Relaxed structures: Sn4Ge10SiC

Biaxial strain was applied to Sn4Ge10SiC in the (001) plane. Positive strain is tensile. Indices refer to the conventional cell of the ordered crystal (P1). The atoms and the rest of the lattice relaxed, so that the only stress is the imposed one.

Sn4Ge10SiC (P1), -0.75% biaxial strain in the (001) plane, relaxed in r2SCAN (VASP):
16
Lattice="2.0221 -6.6387 0.0148 8.088 -0.0006 -0.002 -4.0486 1.1601 7.0118" pbc="T T T"
Ge 8.09 -0.339 0.013
Si 4.044 -2.39 0.337
C 8.094 -2.361 0.328
Sn 1.833 -2.992 1.516
Sn 6.26 -2.978 1.509
Ge 1.988 -5.565 2.118
Ge 6.106 -5.51 2.141
Ge 0.01 -5.963 3.53
Ge 4.039 -5.813 3.516
Sn 2.023 -1.771 4.045
Sn 6.035 -1.842 4.037
Ge -0.022 -2.528 5.416
Ge 4.043 -2.335 5.645
Ge -0.035 -4.935 5.769
Ge 4.075 -4.828 5.82
Ge -0.002 1.095 6.964

Sn4Ge10SiC (P1), -0.75% biaxial strain in the (001) plane, relaxed in PBEsol (GPAW):
16
Lattice="2.0184 -6.6255 0.0096 8.0744 -0.0002 -0.0009 -4.0408 1.1635 7.0217" pbc="T T T"
Ge 8.077 -0.341 0.015
Si 4.036 -2.393 0.347
C 8.081 -2.358 0.328
Sn 1.816 -2.986 1.516
Sn 6.262 -2.97 1.503
Ge 1.983 -5.558 2.111
Ge 6.101 -5.499 2.142
Ge 0.013 -5.947 3.536
Ge 4.033 -5.781 3.517
Sn 2.021 -1.756 4.038
Sn 6.018 -1.843 4.028
Ge -0.024 -2.516 5.418
Ge 4.033 -2.322 5.656
Ge -0.035 -4.925 5.776
Ge 4.075 -4.814 5.828
Ge 0.002 1.102 6.981

Sn4Ge10SiC (P1), -1.5% biaxial strain in the (001) plane, relaxed in r2SCAN (VASP):
16
Lattice="2.0068 -6.5886 0.0245 8.0269 -0.0006 -0.0018 -4.0179 1.1408 7.0481" pbc="T T T"
Ge 8.028 -0.331 0.016
Si 4.012 -2.376 0.336
C 8.032 -2.342 0.332
Sn 1.819 -2.969 1.53
Sn 6.211 -2.956 1.52
Ge 1.972 -5.528 2.139
Ge 6.062 -5.475 2.164
Ge 4.009 -5.769 3.547
Ge 0.011 -5.922 3.563
Sn 2.011 -1.767 4.066
Sn 5.985 -1.843 4.055
Ge -0.023 -2.516 5.446
Ge 4.013 -2.323 5.684
Ge -0.034 -4.91 5.807
Ge 4.046 -4.801 5.857
Ge 0 1.082 7.005

Sn4Ge10SiC (P1), -1.5% biaxial strain in the (001) plane, relaxed in PBEsol (GPAW):
16
Lattice="2.0031 -6.5755 0.0217 8.0134 -0.0002 -0.0023 -4.0114 1.1413 7.0598" pbc="T T T"
Ge 8.018 -0.331 0.018
Si 4.003 -2.38 0.345
C 8.021 -2.339 0.334
Sn 1.803 -2.963 1.532
Sn 6.213 -2.949 1.513
Ge 1.966 -5.521 2.137
Ge 6.057 -5.464 2.165
Ge 4.004 -5.734 3.55
Ge 0.013 -5.912 3.572
Sn 5.962 -1.849 4.046
Sn 2.01 -1.75 4.06
Ge -0.026 -2.505 5.446
Ge 4.001 -2.313 5.698
Ge -0.035 -4.901 5.816
Ge 4.044 -4.791 5.869
Ge 0.001 1.083 7.022

Sn4Ge10SiC (P1), -2.25% biaxial strain in the (001) plane, relaxed in r2SCAN (VASP):
16
Lattice="1.9915 -6.5382 0.0334 7.9658 -0.0006 -0.001 -3.9868 1.122 7.0842" pbc="T T T"
Ge 7.968 -0.323 0.02
Si 3.98 -2.363 0.335
C 7.972 -2.323 0.337
Sn 1.805 -2.947 1.545
Sn 6.163 -2.933 1.532
Ge 1.957 -5.493 2.16
Ge 6.017 -5.44 2.184
Ge 0.011 -5.881 3.594
Ge 3.979 -5.722 3.577
Sn 2.001 -1.761 4.086
Sn 5.933 -1.844 4.073
Ge -0.023 -2.503 5.475
Ge 3.983 -2.311 5.724
Ge -0.033 -4.884 5.842
Ge 4.017 -4.774 5.894
Ge 0.001 1.066 7.046

Sn4Ge10SiC (P1), -2.25% biaxial strain in the (001) plane, relaxed in PBEsol (GPAW):
16
Lattice="1.9878 -6.5252 0.0327 7.9523 -0.0002 -0.0032 -3.982 1.1198 7.0982" pbc="T T T"
Ge 7.959 -0.321 0.022
Si 3.97 -2.369 0.34
C 7.961 -2.319 0.34
Sn 1.791 -2.94 1.549
Sn 6.163 -2.929 1.521
Ge 1.951 -5.485 2.162
Ge 6.015 -5.43 2.19
Ge 0.014 -5.877 3.609
Ge 3.975 -5.685 3.582
Sn 5.904 -1.857 4.063
Sn 2 -1.743 4.082
Ge -0.029 -2.494 5.47
Ge 3.967 -2.303 5.741
Ge -0.034 -4.877 5.856
Ge 4.013 -4.766 5.91
Ge 0.001 1.066 7.066

Sn4Ge10SiC (P1), -2.25% biaxial strain in the (001) plane, other dimensions held, relaxed in r2SCAN (VASP):
16
Lattice="1.9916 -6.5384 0.0021 7.9658 -0.0006 -0.0012 -3.9868 1.156 6.9774" pbc="T T T"
Ge 7.968 -0.325 0.014
Si 3.983 -2.362 0.326
C 7.973 -2.321 0.324
Sn 1.806 -2.942 1.508
Sn 6.166 -2.932 1.495
Ge 1.958 -5.482 2.096
Ge 6.016 -5.433 2.122
Ge 0.012 -5.864 3.507
Ge 3.979 -5.701 3.49
Sn 5.933 -1.821 4.004
Sn 1.998 -1.733 4.015
Ge -0.022 -2.478 5.377
Ge 3.979 -2.285 5.618
Ge -0.033 -4.853 5.73
Ge 4.017 -4.741 5.781
Ge 0 1.094 6.934

Sn4Ge10SiC (P1), -2.25% biaxial strain in the (001) plane, other dimensions held, relaxed in PBEsol (GPAW):
16
Lattice="1.9879 -6.5254 -0.0011 7.9523 -0.0002 -0.0014 -3.9801 1.1569 6.9709" pbc="T T T"
Ge 7.959 -0.324 0.013
Si 3.972 -2.371 0.336
C 7.962 -2.315 0.325
Sn 1.789 -2.934 1.511
Sn 6.168 -2.929 1.481
Ge 1.953 -5.474 2.085
Ge 6.015 -5.424 2.12
Ge 0.018 -5.859 3.508
Ge 3.973 -5.661 3.483
Sn 5.907 -1.832 3.982
Sn 1.994 -1.709 4
Ge -0.028 -2.469 5.361
Ge 3.964 -2.274 5.617
Ge -0.03 -4.844 5.724
Ge 4.015 -4.727 5.779
Ge 0.004 1.092 6.936
